Relaxed structures: In2GaAlAs4

In In2GaAlAs4, every Ga atom was replaced by B, Sc or Sb. Each began in the structure of In2GaAlAs4, and the atoms and the lattice relaxed within its symmetry.

In2GaAlAs4 (P3m1), relaxed in PBEsol (Quantum ESPRESSO):
{"group": "P3m1", "cell": {"a": 4.142, "c": 13.692}, "sites": [["Al", "1a", 0, 0, 0.2432], ["As", "1a", 0, 0, 0.4228], ["As", "1a", 0, 0, 0.9507], ["As", "1c", "2/3", "1/3", 0.188], ["As", "1c", "2/3", "1/3", 0.6862], ["Ga", "1c", "2/3", "1/3", 0.0073], ["In", "1a", 0, 0, 0.758], ["In", "1c", "2/3", "1/3", 0.4948]]}

In2SbAlAs4 (P3m1), held on the lattice of In2GaAlAs4, relaxed in PBEsol (Quantum ESPRESSO):
{"group": "P3m1", "cell": {"a": 4.144, "c": 13.687}, "sites": [["Al", "1a", 0, 0, 0.2549], ["As", "1a", 0, 0, 0.4297], ["As", "1a", 0, 0, 0.929], ["As", "1c", "2/3", "1/3", 0.2133], ["As", "1c", "2/3", "1/3", 0.6797], ["In", "1a", 0, 0, 0.7412], ["In", "1c", "2/3", "1/3", 0.4928], ["Sb", "1c", "2/3", "1/3", 0.0105]]}
